Relaxed structures: LaLuSc2O6

In LaLuSc2O6, one Sc atom in 6 was replaced by Mg, Y or Hf. All runs used one cell of 30 atoms, in which the atoms and the lattice relaxed.

LaLuSc2O6 (Imm2), relaxed in r2SCAN+rVV10:
{"group": "Imm2", "cell": {"a": 5.659, "b": 8.028, "c": 5.575}, "sites": [["La", "2a", 0, 0, 0.9853], ["Lu", "2b", 0, 0.5, 0.0394], ["O", "2a", 0, 0, 0.3917], ["O", "2b", 0, 0.5, 0.6455], ["O", "8e", 0.236, 0.3214, 0.2339], ["Sc", "4d", 0, 0.2499, 0.5013]]}

LaLuSc2O6 (Imm2), relaxed in HSE06:
{"group": "Imm2", "cell": {"a": 5.67, "b": 8.076, "c": 5.571}, "sites": [["La", "2b", 0, 0.5, 0.0172], ["Lu", "2a", 0, 0, 0.96], ["O", "2a", 0, 0, 0.3557], ["O", "2b", 0, 0.5, 0.6103], ["O", "8e", 0.2373, 0.1781, 0.7646], ["Sc", "4d", 0, 0.2506, 0.4992]]}

Mg substituting for Sc in LaLuSc2O6 (Imm2), 1 in 6, spin-polarized, relaxed in r2SCAN:
30
Lattice="-5.6412 0 0 0 -8.0804 0.014 -2.8206 -4.0546 8.3566" pbc="T T T"
Sc -2.821 -1.99 0.029
Lu -5.641 -4.096 0.222
O -2.821 -8.111 0.843
O -4.31 -5.529 1.294
O -1.331 -5.529 1.294
O -4.305 -2.65 1.312
O -1.336 -2.65 1.312
O -5.641 -8.094 2.202
La -2.821 -4.124 2.636
Sc -5.641 -6.061 2.809
Sc -5.641 -2.051 2.787
Lu -2.821 -8.072 3.018
O -5.641 -4.049 3.61
O -4.16 -9.51 4.092
O -1.481 -9.51 4.092
O -4.156 -6.648 4.108
O -1.485 -6.648 4.108
O -2.821 -4.045 4.952
La -5.641 -8.123 5.533
Sc -2.821 -10.113 5.575
Sc -2.821 -6.056 5.602
Lu -5.641 -4.016 5.824
O -2.821 -8.076 6.379
O -6.972 -10.65 6.876
O -4.311 -10.65 6.876
O -6.98 -5.456 6.894
O -4.303 -5.456 6.894
O -5.641 -8.078 7.782
La -2.821 -12.022 8.274
Mg -5.641 -10.124 8.36

Mg substituting for Sc in LaLuSc2O6 (Imm2), 1 in 6, spin-polarized, relaxed in PBEsol:
30
Lattice="-5.6035 0 0 0 -8.0395 0.0139 -2.8017 -4.034 8.322" pbc="T T T"
Sc -2.802 -1.98 0.027
Lu -5.603 -4.076 0.221
O -2.802 -8.071 0.833
O -4.279 -5.495 1.298
O -1.324 -5.495 1.298
O -4.274 -2.64 1.309
O -1.329 -2.64 1.309
O -5.603 -8.054 2.19
La -2.802 -4.1 2.619
Sc -5.603 -6.031 2.796
Sc -5.603 -2.038 2.775
Lu -2.802 -8.032 3
O -5.603 -4.03 3.594
O -4.135 -9.456 4.078
O -1.469 -9.456 4.078
O -4.132 -6.621 4.097
O -1.472 -6.621 4.097
O -2.802 -4.025 4.925
La -5.603 -8.079 5.504
Sc -2.802 -10.063 5.55
Sc -2.802 -6.029 5.579
Lu -5.603 -3.997 5.797
O -2.802 -8.033 6.351
O -6.93 -10.602 6.849
O -4.277 -10.602 6.849
O -6.937 -5.42 6.868
O -4.27 -5.42 6.868
O -5.603 -8.031 7.742
La -2.802 -11.966 8.238
Mg -5.603 -10.076 8.328

Mg substituting for Sc in LaLuSc2O6 (Imm2), 1 in 6, spin-polarized, relaxed in r2SCAN+rVV10:
30
Lattice="-5.618 0 0 0 -8.0411 0.0128 -2.809 -4.0336 8.345" pbc="T T T"
Sc -2.809 -1.977 0.03
Lu -5.618 -4.077 0.214
O -2.809 -8.065 0.833
O -4.292 -5.507 1.29
O -1.326 -5.507 1.29
O -4.288 -2.633 1.309
O -1.33 -2.633 1.309
O -5.618 -8.054 2.202
La -2.809 -4.103 2.639
Sc -5.618 -6.03 2.805
Sc -5.618 -2.041 2.784
Lu -2.809 -8.031 3.005
O -5.618 -4.03 3.601
O -4.143 -9.464 4.085
O -1.475 -9.464 4.085
O -4.139 -6.613 4.101
O -1.479 -6.613 4.101
O -2.809 -4.024 4.949
La -5.618 -8.085 5.534
Sc -2.809 -10.062 5.566
Sc -2.809 -6.028 5.595
Lu -5.618 -3.996 5.809
O -2.809 -8.035 6.366
O -6.941 -10.591 6.865
O -4.295 -10.591 6.865
O -6.95 -5.432 6.883
O -4.286 -5.432 6.883
O -5.618 -8.042 7.78
La -2.809 -11.962 8.266
Mg -5.618 -10.08 8.349

Mg substituting for Sc in LaLuSc2O6 (Imm2), 1 in 6, spin-polarized, relaxed in HSE06:
30
Lattice="-5.6468 0 0 0 -8.147 0.0236 -2.8234 -4.0979 8.3363" pbc="T T T"
Sc -2.823 -2.021 0.019
Lu -5.647 -4.145 0.254
O -2.823 -8.197 0.896
O -4.303 -5.574 1.309
O -1.344 -5.574 1.309
O -4.299 -2.683 1.31
O -1.348 -2.683 1.31
O -5.647 -8.17 2.191
La -2.823 -4.16 2.614
Sc -5.647 -6.096 2.796
Sc -5.647 -2.09 2.768
Lu -2.823 -8.144 3.061
O -5.647 -4.087 3.583
O -4.171 -9.598 4.101
O -1.475 -9.598 4.101
O -4.17 -6.711 4.123
O -1.477 -6.711 4.123
O -2.823 -4.09 4.927
La -5.647 -8.19 5.438
Sc -2.823 -10.254 5.56
Sc -2.823 -6.064 5.588
Lu -5.647 -4.048 5.811
O -2.823 -8.142 6.407
O -6.989 -10.756 6.88
O -4.304 -10.756 6.88
O -6.992 -5.485 6.898
O -4.302 -5.485 6.898
O -5.647 -8.143 7.721
La -2.823 -12.123 8.238
Mg -5.647 -10.189 8.332

Y substituting for Sc in LaLuSc2O6 (Imm2), 1 in 6, relaxed in r2SCAN:
30
Lattice="-5.7276 0 0 0 -8.1702 -0.0332 -2.8638 -4.0508 8.399" pbc="T T T"
Y -2.864 -6.146 0.004
Lu -5.728 -4.022 0.238
O -2.864 -8.245 0.853
O -4.392 -2.577 1.288
O -1.336 -2.577 1.288
O -4.404 -5.416 1.368
O -1.324 -5.416 1.368
O -5.728 -8.132 2.14
La -2.864 -3.999 2.723
Sc -5.728 -6.099 2.789
Sc -5.728 -2.004 2.806
Lu -2.864 -8.175 3.037
O -5.728 -4.04 3.622
O -4.213 -9.614 4.071
O -1.515 -9.614 4.071
O -4.222 -6.716 4.102
O -1.505 -6.716 4.102
O -2.864 -4.099 4.955
La -5.728 -8.13 5.456
Sc -2.864 -10.21 5.582
Sc -2.864 -6.114 5.573
Lu -5.728 -4.098 5.793
O -2.864 -8.179 6.409
O -7.114 -10.871 6.825
O -4.342 -10.871 6.825
O -7.085 -5.537 6.888
O -4.37 -5.537 6.888
O -5.728 -8.065 7.72
La -2.864 -4.163 8.288
Sc -5.728 -6.104 8.384

Y substituting for Sc in LaLuSc2O6 (Imm2), 1 in 6, relaxed in PBEsol:
30
Lattice="-5.6882 0 0 0 -8.1247 -0.0349 -2.8441 -4.0263 8.3606" pbc="T T T"
Y -2.844 -6.113 0.003
Lu -5.688 -3.997 0.235
O -2.844 -8.199 0.844
O -4.358 -2.563 1.286
O -1.331 -2.563 1.286
O -4.367 -5.375 1.365
O -1.321 -5.375 1.365
O -5.688 -8.086 2.124
La -2.844 -3.973 2.703
Sc -5.688 -6.064 2.773
Sc -5.688 -1.992 2.793
Lu -2.844 -8.129 3.02
O -5.688 -4.016 3.6
O -4.188 -9.555 4.058
O -1.5 -9.555 4.058
O -4.197 -6.683 4.084
O -1.491 -6.683 4.084
O -2.844 -4.075 4.93
La -5.688 -8.084 5.421
Sc -2.844 -6.081 5.545
Sc -2.844 -10.15 5.557
Lu -5.688 -4.075 5.765
O -2.844 -8.132 6.375
O -7.069 -10.818 6.799
O -4.308 -10.818 6.799
O -7.04 -5.502 6.858
O -4.336 -5.502 6.858
O -5.688 -8.02 7.679
La -2.844 -4.141 8.242
Sc -5.688 -6.068 8.344

Y substituting for Sc in LaLuSc2O6 (Imm2), 1 in 6, relaxed in r2SCAN+rVV10:
30
Lattice="-5.7065 0 0 0 -8.1342 -0.0334 -2.8532 -4.0327 8.3891" pbc="T T T"
Y -2.853 -6.121 0.005
Lu -5.706 -4.004 0.232
O -2.853 -8.21 0.851
O -4.376 -2.562 1.286
O -1.331 -2.562 1.286
O -4.387 -5.393 1.365
O -1.319 -5.393 1.365
O -5.706 -8.096 2.143
La -2.853 -3.981 2.722
Sc -5.706 -6.07 2.787
Sc -5.706 -1.996 2.803
Lu -2.853 -8.137 3.03
O -5.706 -4.023 3.613
O -4.197 -9.574 4.066
O -1.509 -9.574 4.066
O -4.206 -6.683 4.097
O -1.5 -6.683 4.097
O -2.853 -4.081 4.954
La -5.706 -8.095 5.452
Sc -2.853 -10.163 5.575
Sc -2.853 -6.088 5.567
Lu -5.706 -4.081 5.781
O -2.853 -8.144 6.396
O -7.087 -10.822 6.816
O -4.326 -10.822 6.816
O -7.059 -5.515 6.88
O -4.354 -5.515 6.88
O -5.706 -8.03 7.715
La -2.853 -4.144 8.283
Sc -5.706 -6.075 8.375

Y substituting for Sc in LaLuSc2O6 (Imm2), 1 in 6, relaxed in HSE06:
30
Lattice="-5.7187 0 0 0 -8.1846 -0.0333 -2.8593 -4.0578 8.3818" pbc="T T T"
Y -2.859 -6.153 0
Lu -5.719 -4.029 0.238
O -2.859 -8.257 0.837
O -4.377 -2.586 1.296
O -1.342 -2.586 1.296
O -4.39 -5.429 1.371
O -1.328 -5.429 1.371
O -5.719 -8.146 2.128
La -2.859 -4.011 2.706
Sc -5.719 -6.113 2.781
Sc -5.719 -2.005 2.797
Lu -2.859 -8.19 3.028
O -5.719 -4.046 3.607
O -4.214 -9.627 4.071
O -1.505 -9.627 4.071
O -4.222 -6.729 4.101
O -1.497 -6.729 4.101
O -2.859 -4.107 4.937
La -5.719 -8.145 5.436
Sc -2.859 -10.231 5.566
Sc -2.859 -6.123 5.56
Lu -5.719 -4.104 5.78
O -2.859 -8.194 6.388
O -7.11 -10.889 6.819
O -4.328 -10.889 6.819
O -7.082 -5.544 6.883
O -4.356 -5.544 6.883
O -5.719 -8.079 7.699
La -2.859 -4.164 8.259
Sc -5.719 -6.116 8.366

Hf substituting for Sc in LaLuSc2O6 (Imm2), 1 in 6, relaxed in r2SCAN:
30
Lattice="-5.7473 0 0 0 -8.0268 -0.0045 -2.8737 -4.0087 8.3837" pbc="T T T"
Hf -2.874 -6.022 0.011
Lu -5.747 -3.972 0.226
O -2.874 -7.982 0.823
O -4.394 -5.432 1.282
O -1.353 -5.432 1.282
O -4.393 -2.557 1.294
O -1.354 -2.557 1.294
O -5.747 -8.023 2.183
Sc -5.747 -6.015 2.791
La -2.874 -3.973 2.751
Sc -5.747 -2 2.803
Lu -2.874 -8.033 3.042
O -5.747 -4.014 3.607
O -4.224 -9.465 4.107
O -1.523 -9.465 4.107
O -4.222 -6.585 4.083
O -1.526 -6.585 4.083
O -2.874 -4.004 5.013
La -5.747 -7.995 5.441
Sc -2.874 -10.022 5.608
Sc -2.874 -6.028 5.593
Lu -5.747 -4.039 5.793
O -2.874 -8.031 6.426
O -7.089 -10.62 6.918
O -4.405 -10.62 6.918
O -7.088 -5.462 6.884
O -4.407 -5.462 6.884
O -5.747 -8.053 7.767
La -2.874 -4.081 8.291
Sc -5.747 -6.03 8.379

Hf substituting for Sc in LaLuSc2O6 (Imm2), 1 in 6, relaxed in PBEsol:
30
Lattice="-5.7 0 0 0 -7.9846 -0.005 -2.85 -3.9871 8.358" pbc="T T T"
Hf -2.85 -5.993 0.01
Lu -5.7 -3.951 0.224
O -2.85 -7.943 0.818
O -4.353 -5.392 1.291
O -1.347 -5.392 1.291
O -4.352 -2.548 1.295
O -1.348 -2.548 1.295
O -5.7 -7.979 2.169
La -2.85 -3.95 2.733
Sc -5.7 -5.983 2.783
Sc -5.7 -1.991 2.792
Lu -2.85 -7.991 3.029
O -5.7 -3.991 3.592
O -4.194 -9.41 4.098
O -1.506 -9.41 4.098
O -4.192 -6.557 4.076
O -1.508 -6.557 4.076
O -2.85 -3.984 4.99
La -5.7 -7.955 5.417
Sc -2.85 -9.968 5.588
Sc -2.85 -5.995 5.573
Lu -5.7 -4.016 5.771
O -2.85 -7.989 6.403
O -7.039 -10.574 6.899
O -4.361 -10.574 6.899
O -7.035 -5.426 6.868
O -4.365 -5.426 6.868
O -5.7 -8.007 7.735
Sc -5.7 -5.999 8.35
La -2.85 -4.062 8.258

Hf substituting for Sc in LaLuSc2O6 (Imm2), 1 in 6, relaxed in r2SCAN+rVV10:
30
Lattice="-5.7272 0 0 0 -7.9934 -0.0052 -2.8636 -3.9913 8.3716" pbc="T T T"
Hf -2.864 -5.999 0.011
Lu -5.727 -3.954 0.22
O -2.864 -7.952 0.819
O -4.382 -5.412 1.278
O -1.346 -5.412 1.278
O -4.378 -2.543 1.293
O -1.35 -2.543 1.293
O -5.727 -7.989 2.184
La -2.864 -3.962 2.749
Sc -5.727 -5.988 2.787
Sc -5.727 -1.993 2.8
Lu -2.864 -7.999 3.033
O -5.727 -3.996 3.597
O -4.21 -9.427 4.101
O -1.517 -9.427 4.101
O -4.206 -6.552 4.076
O -1.521 -6.552 4.076
O -2.864 -3.988 5.008
La -5.727 -7.96 5.437
Sc -2.864 -9.979 5.6
Sc -2.864 -6.002 5.586
Lu -5.727 -4.022 5.779
O -2.864 -7.998 6.412
O -7.065 -10.575 6.905
O -4.389 -10.575 6.905
O -7.063 -5.442 6.874
O -4.391 -5.442 6.874
O -5.727 -8.017 7.76
La -2.864 -4.063 8.284
Sc -5.727 -6.002 8.368
